Relaxed structures: CaPdNi3B

In CaPdNi3B, one B atom in 6 was replaced by C, Al or Ga. All runs used one cell of 36 atoms, in which the atoms and the lattice relaxed.

CaPdNi3B (P6/mmm), relaxed in r2SCAN:
{"group": "P6/mmm", "cell": {"a": 5.069, "c": 7.041}, "sites": [["B", "2d", "1/3", "2/3", 0.5], ["Ca", "1a", 0, 0, 0], ["Ca", "1b", 0, 0, 0.5], ["Ni", "6i", 0, 0.5, 0.3075], ["Pd", "2c", "1/3", "2/3", 0]]}

CaPdNi3B (P6/mmm), relaxed in PBEsol:
{"group": "P6/mmm", "cell": {"a": 5.039, "c": 7.014}, "sites": [["B", "2d", "1/3", "2/3", 0.5], ["Ca", "1a", 0, 0, 0], ["Ca", "1b", 0, 0, 0.5], ["Ni", "6i", 0, 0.5, 0.3062], ["Pd", "2c", "1/3", "2/3", 0]]}

CaPdNi3B (P6/mmm), relaxed in HSE06:
{"group": "P6/mmm", "cell": {"a": 5.078, "c": 7.069}, "sites": [["B", "2d", "1/3", "2/3", 0.5], ["Ca", "1a", 0, 0, 0], ["Ca", "1b", 0, 0, 0.5], ["Ni", "6i", 0, 0.5, 0.3107], ["Pd", "2c", "1/3", "2/3", 0]]}

C substituting for B in CaPdNi3B (P6/mmm), 1 in 6, relaxed in r2SCAN:
{"group": "R32", "cell": {"a": 8.791, "c": 21.016}, "sites": [["B", "6c", 0, 0, 0.1665], ["B", "9e", 0, 0.3372, 0.5], ["C", "3b", 0, 0, 0.5], ["Ca", "9d", 0, 0.6671, 0], ["Ca", "9e", 0, 0.664, 0.5], ["Ni", "18f", 0.0001, 0.1649, 0.4385], ["Ni", "18f", 0.0006, 0.167, 0.1022], ["Ni", "18f", 0.0008, 0.1667, 0.2312], ["Pd", "3a", 0, 0, 0], ["Pd", "6c", 0, 0, 0.3342], ["Pd", "9d", 0, 0.3354, 0]]}

C substituting for B in CaPdNi3B (P6/mmm), 1 in 6, relaxed in PBEsol:
{"group": "R32", "cell": {"a": 8.739, "c": 20.93}, "sites": [["B", "6c", 0, 0, 0.3335], ["B", "9d", 0, 0.3378, 0], ["C", "3a", 0, 0, 0], ["Ca", "9d", 0, 0.6639, 0], ["Ca", "9e", 0, 0.6673, 0.5], ["Ni", "18f", 0.0001, 0.1649, 0.9383], ["Ni", "18f", 0.0007, 0.167, 0.6017], ["Ni", "18f", 0.0009, 0.1667, 0.7317], ["Pd", "3b", 0, 0, 0.5], ["Pd", "6c", 0, 0, 0.1657], ["Pd", "9e", 0, 0.3357, 0.5]]}

C substituting for B in CaPdNi3B (P6/mmm), 1 in 6, relaxed in HSE06:
{"group": "R32", "cell": {"a": 8.802, "c": 21.102}, "sites": [["B", "6c", 0, 0, 0.1666], ["B", "9e", 0, 0.3366, 0.5], ["C", "3b", 0, 0, 0.5], ["Ca", "9d", 0, 0.6669, 0], ["Ca", "9e", 0, 0.6637, 0.5], ["Ni", "18f", 0.0001, 0.1644, 0.4394], ["Ni", "18f", 0.0009, 0.1672, 0.1033], ["Ni", "18f", 0.0012, 0.167, 0.2301], ["Pd", "3a", 0, 0, 0], ["Pd", "6c", 0, 0, 0.3341], ["Pd", "9d", 0, 0.3349, 0]]}

Al substituting for B in CaPdNi3B (P6/mmm), 1 in 6, relaxed in r2SCAN:
{"group": "R32", "cell": {"a": 8.789, "c": 21.621}, "sites": [["Al", "3a", 0, 0, 0], ["B", "6c", 0, 0, 0.3328], ["B", "9d", 0, 0.3158, 0], ["Ca", "9d", 0, 0.6628, 0], ["Ca", "9e", 0, 0.6619, 0.5], ["Ni", "18f", 0.0002, 0.1752, 0.0751], ["Ni", "18f", 0.001, 0.1695, 0.729], ["Ni", "18f", 0.0017, 0.1682, 0.6042], ["Pd", "3b", 0, 0, 0.5], ["Pd", "6c", 0, 0, 0.1713], ["Pd", "9e", 0, 0.3192, 0.5]]}

Al substituting for B in CaPdNi3B (P6/mmm), 1 in 6, relaxed in PBEsol:
{"group": "R32", "cell": {"a": 8.737, "c": 21.539}, "sites": [["Al", "3b", 0, 0, 0.5], ["B", "6c", 0, 0, 0.1672], ["B", "9e", 0, 0.315, 0.5], ["Ca", "9d", 0, 0.6618, 0], ["Ca", "9e", 0, 0.6628, 0.5], ["Ni", "18f", 0.0002, 0.1747, 0.5757], ["Ni", "18f", 0.001, 0.1696, 0.2294], ["Ni", "18f", 0.0019, 0.1683, 0.1039], ["Pd", "3a", 0, 0, 0], ["Pd", "6c", 0, 0, 0.3285], ["Pd", "9d", 0, 0.319, 0]]}

Al substituting for B in CaPdNi3B (P6/mmm), 1 in 6, relaxed in HSE06:
{"group": "R32", "cell": {"a": 8.833, "c": 21.609}, "sites": [["Al", "3b", 0, 0, 0.5], ["B", "6c", 0, 0, 0.1675], ["B", "9e", 0, 0.3227, 0.5], ["Ca", "9d", 0, 0.6616, 0], ["Ca", "9e", 0, 0.663, 0.5], ["Ni", "18f", 0, 0.1662, 0.1051], ["Ni", "18f", 0.0006, 0.1783, 0.5726], ["Ni", "18f", 0.0007, 0.1681, 0.7714], ["Pd", "3a", 0, 0, 0], ["Pd", "6c", 0, 0, 0.3303], ["Pd", "9d", 0, 0.3202, 0]]}

Ga substituting for B in CaPdNi3B (P6/mmm), 1 in 6, relaxed in r2SCAN:
{"group": "R32", "cell": {"a": 8.812, "c": 21.57}, "sites": [["B", "6c", 0, 0, 0.1675], ["B", "9e", 0, 0.3237, 0.5], ["Ca", "9d", 0, 0.6614, 0], ["Ca", "9e", 0, 0.6652, 0.5], ["Ga", "3b", 0, 0, 0.5], ["Ni", "18f", 0.0003, 0.179, 0.5741], ["Ni", "18f", 0.0005, 0.1664, 0.8959], ["Ni", "18f", 0.0012, 0.1683, 0.7703], ["Pd", "3a", 0, 0, 0], ["Pd", "6c", 0, 0, 0.3301], ["Pd", "9d", 0, 0.3189, 0]]}

Ga substituting for B in CaPdNi3B (P6/mmm), 1 in 6, relaxed in PBEsol:
{"group": "R32", "cell": {"a": 8.757, "c": 21.496}, "sites": [["B", "6c", 0, 0, 0.1674], ["B", "9e", 0, 0.3221, 0.5], ["Ca", "9d", 0, 0.6614, 0], ["Ca", "9e", 0, 0.6651, 0.5], ["Ga", "3b", 0, 0, 0.5], ["Ni", "18f", 0.0002, 0.1664, 0.8962], ["Ni", "18f", 0.0003, 0.178, 0.5748], ["Ni", "18f", 0.001, 0.1685, 0.7701], ["Pd", "3a", 0, 0, 0], ["Pd", "6c", 0, 0, 0.3297], ["Pd", "9d", 0, 0.3187, 0]]}

Ga substituting for B in CaPdNi3B (P6/mmm), 1 in 6, relaxed in HSE06:
{"group": "R32", "cell": {"a": 8.854, "c": 21.585}, "sites": [["B", "6c", 0, 0, 0.3322], ["B", "9d", 0, 0.3281, 0], ["Ca", "9d", 0, 0.6652, 0], ["Ca", "9e", 0, 0.6609, 0.5], ["Ga", "3a", 0, 0, 0], ["Ni", "18f", 0.0007, 0.1821, 0.0721], ["Ni", "18f", 0.002, 0.1661, 0.3949], ["Ni", "18f", 0.0028, 0.1682, 0.2709], ["Pd", "3b", 0, 0, 0.5], ["Pd", "6c", 0, 0, 0.1687], ["Pd", "9e", 0, 0.3191, 0.5]]}
